Relaxed structures: Pt3Ag2Cu

In Pt3Ag2Cu, every Ag atom was replaced by Pd, Cd or In. Each began in the structure of Pt3Ag2Cu, and the atoms and the lattice relaxed within its symmetry.

Pt3Ag2Cu (P-3m1), relaxed in PBEsol (our DFT code):
{"group": "P-3m1", "cell": {"a": 2.755, "c": 13.587}, "sites": [["Ag", "2d", "1/3", "2/3", 0.8264], ["Cu", "1b", 0, 0, 0.5], ["Pt", "1a", 0, 0, 0], ["Pt", "2d", "1/3", "2/3", 0.3477]]}

Pt3Ag2Cu (P-3m1), relaxed in LDA (GPAW):
{"group": "P-3m1", "cell": {"a": 2.731, "c": 13.454}, "sites": [["Ag", "2d", "1/3", "2/3", 0.8265], ["Cu", "1b", 0, 0, 0.5], ["Pt", "1a", 0, 0, 0], ["Pt", "2d", "1/3", "2/3", 0.3475]]}

Pt3Ag2Cu (P-3m1), relaxed in OFR2 (VASP):
{"group": "P-3m1", "cell": {"a": 2.761, "c": 13.603}, "sites": [["Ag", "2d", "1/3", "2/3", 0.8262], ["Cu", "1b", 0, 0, 0.5], ["Pt", "1a", 0, 0, 0], ["Pt", "2d", "1/3", "2/3", 0.3481]]}

Pt3Ag2Cu (P-3m1), relaxed in r2SCAN+SOC (our DFT code):
{"group": "P-3m1", "cell": {"a": 2.77, "c": 13.723}, "sites": [["Ag", "2d", "1/3", "2/3", 0.8259], ["Cu", "1b", 0, 0, 0.5], ["Pt", "1a", 0, 0, 0], ["Pt", "2d", "1/3", "2/3", 0.3488]]}

Pt3Ag2Cu (P-3m1), relaxed in HSE06 (our DFT code):
{"group": "P-3m1", "cell": {"a": 2.765, "c": 13.843}, "sites": [["Ag", "2d", "1/3", "2/3", 0.8264], ["Cu", "1b", 0, 0, 0.5], ["Pt", "1a", 0, 0, 0], ["Pt", "2d", "1/3", "2/3", 0.3474]]}

Pt3Ag2Cu (P-3m1), relaxed in HISS (our DFT code):
{"group": "P-3m1", "cell": {"a": 2.754, "c": 13.879}, "sites": [["Ag", "2d", "1/3", "2/3", 0.8264], ["Cu", "1b", 0, 0, 0.5], ["Pt", "1a", 0, 0, 0], ["Pt", "2d", "1/3", "2/3", 0.3473]]}

Pt3Ag2Cu (P-3m1), relaxed in WC (SIESTA):
{"group": "P-3m1", "cell": {"a": 2.761, "c": 13.658}, "sites": [["Ag", "2d", "1/3", "2/3", 0.8263], ["Cu", "1b", 0, 0, 0.5], ["Pt", "1a", 0, 0, 0], ["Pt", "2d", "1/3", "2/3", 0.3479]]}

Pt3Pd2Cu (P-3m1), relaxed in OFR2 (VASP):
{"group": "P-3m1", "cell": {"a": 2.735, "c": 13.324}, "sites": [["Cu", "1b", 0, 0, 0.5], ["Pd", "2d", "1/3", "2/3", 0.829], ["Pt", "1a", 0, 0, 0], ["Pt", "2d", "1/3", "2/3", 0.3436]]}

Pt3Pd2Cu (P-3m1), relaxed in r2SCAN+SOC (our DFT code):
{"group": "P-3m1", "cell": {"a": 2.744, "c": 13.422}, "sites": [["Cu", "1b", 0, 0, 0.5], ["Pd", "2d", "1/3", "2/3", 0.8289], ["Pt", "1a", 0, 0, 0], ["Pt", "2d", "1/3", "2/3", 0.344]]}

Pt3Pd2Cu (P-3m1), relaxed in HSE06 (our DFT code):
{"group": "P-3m1", "cell": {"a": 2.718, "c": 13.678}, "sites": [["Cu", "1b", 0, 0, 0.5], ["Pd", "2d", "1/3", "2/3", 0.8296], ["Pt", "1a", 0, 0, 0], ["Pt", "2d", "1/3", "2/3", 0.3431]]}

Pt3Pd2Cu (P-3m1), relaxed in HISS (our DFT code):
{"group": "P-3m1", "cell": {"a": 2.703, "c": 13.757}, "sites": [["Cu", "1b", 0, 0, 0.5], ["Pd", "2d", "1/3", "2/3", 0.8294], ["Pt", "1a", 0, 0, 0], ["Pt", "2d", "1/3", "2/3", 0.3434]]}

Pt3Cd2Cu (P-3m1), relaxed in LDA (GPAW):
{"group": "P-3m1", "cell": {"a": 2.818, "c": 13.2}, "sites": [["Cd", "2d", "1/3", "2/3", 0.8256], ["Cu", "1b", 0, 0, 0.5], ["Pt", "1a", 0, 0, 0], ["Pt", "2d", "1/3", "2/3", 0.3482]]}

Pt3Cd2Cu (P-3m1), relaxed in OFR2 (VASP):
{"group": "P-3m1", "cell": {"a": 2.858, "c": 13.331}, "sites": [["Cd", "2d", "1/3", "2/3", 0.8253], ["Cu", "1b", 0, 0, 0.5], ["Pt", "1a", 0, 0, 0], ["Pt", "2d", "1/3", "2/3", 0.3491]]}

Pt3Cd2Cu (P-3m1), relaxed in r2SCAN+SOC (our DFT code):
{"group": "P-3m1", "cell": {"a": 2.87, "c": 13.355}, "sites": [["Cd", "2d", "1/3", "2/3", 0.8255], ["Cu", "1b", 0, 0, 0.5], ["Pt", "1a", 0, 0, 0], ["Pt", "2d", "1/3", "2/3", 0.3488]]}

Pt3Cd2Cu (P-3m1), relaxed in HSE06 (our DFT code):
{"group": "P-3m1", "cell": {"a": 2.891, "c": 13.259}, "sites": [["Cd", "2d", "1/3", "2/3", 0.8257], ["Cu", "1b", 0, 0, 0.5], ["Pt", "1a", 0, 0, 0], ["Pt", "2d", "1/3", "2/3", 0.3466]]}

Pt3Cd2Cu (P-3m1), relaxed in HISS (our DFT code):
{"group": "P-3m1", "cell": {"a": 2.884, "c": 13.22}, "sites": [["Cd", "2d", "1/3", "2/3", 0.826], ["Cu", "1b", 0, 0, 0.5], ["Pt", "1a", 0, 0, 0], ["Pt", "2d", "1/3", "2/3", 0.3459]]}

Pt3Cd2Cu (P-3m1), relaxed in WC (SIESTA):
{"group": "P-3m1", "cell": {"a": 2.848, "c": 13.422}, "sites": [["Cd", "2d", "1/3", "2/3", 0.8256], ["Cu", "1b", 0, 0, 0.5], ["Pt", "1a", 0, 0, 0], ["Pt", "2d", "1/3", "2/3", 0.3485]]}

Pt3In2Cu (P-3m1), relaxed in PBEsol (our DFT code):
{"group": "P-3m1", "cell": {"a": 3.014, "c": 12.493}, "sites": [["Cu", "1b", 0, 0, 0.5], ["In", "2d", "1/3", "2/3", 0.8255], ["Pt", "1a", 0, 0, 0], ["Pt", "2d", "1/3", "2/3", 0.3474]]}

Pt3In2Cu (P-3m1), relaxed in OFR2 (VASP):
{"group": "P-3m1", "cell": {"a": 3.049, "c": 12.33}, "sites": [["Cu", "1b", 0, 0, 0.5], ["In", "2d", "1/3", "2/3", 0.8251], ["Pt", "1a", 0, 0, 0], ["Pt", "2d", "1/3", "2/3", 0.3479]]}

Pt3In2Cu (P-3m1), relaxed in r2SCAN+SOC (our DFT code):
{"group": "P-3m1", "cell": {"a": 3.059, "c": 12.381}, "sites": [["Cu", "1b", 0, 0, 0.5], ["In", "2d", "1/3", "2/3", 0.8252], ["Pt", "1a", 0, 0, 0], ["Pt", "2d", "1/3", "2/3", 0.3478]]}

Pt3In2Cu (P-3m1), relaxed in HSE06 (our DFT code):
{"group": "P-3m1", "cell": {"a": 3.083, "c": 12.286}, "sites": [["Cu", "1b", 0, 0, 0.5], ["In", "2d", "1/3", "2/3", 0.8256], ["Pt", "1a", 0, 0, 0], ["Pt", "2d", "1/3", "2/3", 0.345]]}

Pt3In2Cu (P-3m1), relaxed in HISS (our DFT code):
{"group": "P-3m1", "cell": {"a": 3.074, "c": 12.249}, "sites": [["Cu", "1b", 0, 0, 0.5], ["In", "2d", "1/3", "2/3", 0.8259], ["Pt", "1a", 0, 0, 0], ["Pt", "2d", "1/3", "2/3", 0.344]]}

Pt3In2Cu (P-3m1), held on the lattice of Pt3Ag2Cu, relaxed in r2SCAN (our DFT code):
{"group": "P-3m1", "cell": {"a": 2.774, "c": 13.708}, "sites": [["Cu", "1b", 0, 0, 0.5], ["In", "2d", "1/3", "2/3", 0.8258], ["Pt", "1a", 0, 0, 0], ["Pt", "2d", "1/3", "2/3", 0.3489]]}

Pt3In2Cu (P-3m1), held on the lattice of Pt3Ag2Cu, relaxed in PBEsol (our DFT code):
{"group": "P-3m1", "cell": {"a": 2.755, "c": 13.587}, "sites": [["Cu", "1b", 0, 0, 0.5], ["In", "2d", "1/3", "2/3", 0.8258], ["Pt", "1a", 0, 0, 0], ["Pt", "2d", "1/3", "2/3", 0.3486]]}

Pt3In2Cu (P-3m1), held on the lattice of Pt3Ag2Cu, relaxed in OFR2 (VASP):
{"group": "P-3m1", "cell": {"a": 2.761, "c": 13.603}, "sites": [["Cu", "1b", 0, 0, 0.5], ["In", "2d", "1/3", "2/3", 0.8257], ["Pt", "1a", 0, 0, 0], ["Pt", "2d", "1/3", "2/3", 0.3488]]}

Pt3In2Cu (P-3m1), held on the lattice of Pt3Ag2Cu, relaxed in r2SCAN+SOC (our DFT code):
{"group": "P-3m1", "cell": {"a": 2.77, "c": 13.723}, "sites": [["Cu", "1b", 0, 0, 0.5], ["In", "2d", "1/3", "2/3", 0.8257], ["Pt", "1a", 0, 0, 0], ["Pt", "2d", "1/3", "2/3", 0.3491]]}

Pt3In2Cu (P-3m1), held on the lattice of Pt3Ag2Cu, relaxed in HSE06 (our DFT code):
{"group": "P-3m1", "cell": {"a": 2.765, "c": 13.842}, "sites": [["Cu", "1b", 0, 0, 0.5], ["In", "2d", "1/3", "2/3", 0.827], ["Pt", "1a", 0, 0, 0], ["Pt", "2d", "1/3", "2/3", 0.346]]}

Pt3In2Cu (P-3m1), held on the lattice of Pt3Ag2Cu, relaxed in HISS (our DFT code):
{"group": "P-3m1", "cell": {"a": 2.754, "c": 13.88}, "sites": [["Cu", "1b", 0, 0, 0.5], ["In", "2d", "1/3", "2/3", 0.8273], ["Pt", "1a", 0, 0, 0], ["Pt", "2d", "1/3", "2/3", 0.3451]]}
